Relaxed structures: PbCdTe2

In PbCdTe2, one Pb atom in 7 was replaced by Sb or Bi. All runs used one cell of 28 atoms, in which the atoms and the lattice relaxed.

PbCdTe2 (R-3m), relaxed in PBE (VASP):
{"group": "R-3m", "cell": {"a": 4.493, "c": 21.923}, "sites": [["Cd", "3a", 0, 0, 0], ["Pb", "3b", 0, 0, 0.5], ["Te", "6c", 0, 0, 0.2572]]}

Sb substituting for Pb in PbCdTe2 (R-3m), 1 in 7, relaxed in PBE (VASP):
{"group": "R-3", "cell": {"a": 11.87, "c": 21.838}, "sites": [["Cd", "3a", 0, 0, 0], ["Cd", "18f", 0.0486, 0.2376, 0.6665], ["Pb", "18f", 0.0464, 0.2375, 0.166], ["Sb", "3b", 0, 0, 0.5], ["Te", "6c", 0, 0, 0.2562], ["Te", "18f", 0.0487, 0.2309, 0.4132], ["Te", "18f", 0.0493, 0.241, 0.9246]]}

Bi substituting for Pb in PbCdTe2 (R-3m), 1 in 7, relaxed in PBE (VASP):
{"group": "R-3", "cell": {"a": 11.886, "c": 21.894}, "sites": [["Bi", "3b", 0, 0, 0.5], ["Cd", "3a", 0, 0, 0], ["Cd", "18f", 0.0502, 0.2377, 0.6662], ["Pb", "18f", 0.0456, 0.2367, 0.166], ["Te", "6c", 0, 0, 0.256], ["Te", "18f", 0.0487, 0.2402, 0.9244], ["Te", "18f", 0.0497, 0.2343, 0.4118]]}
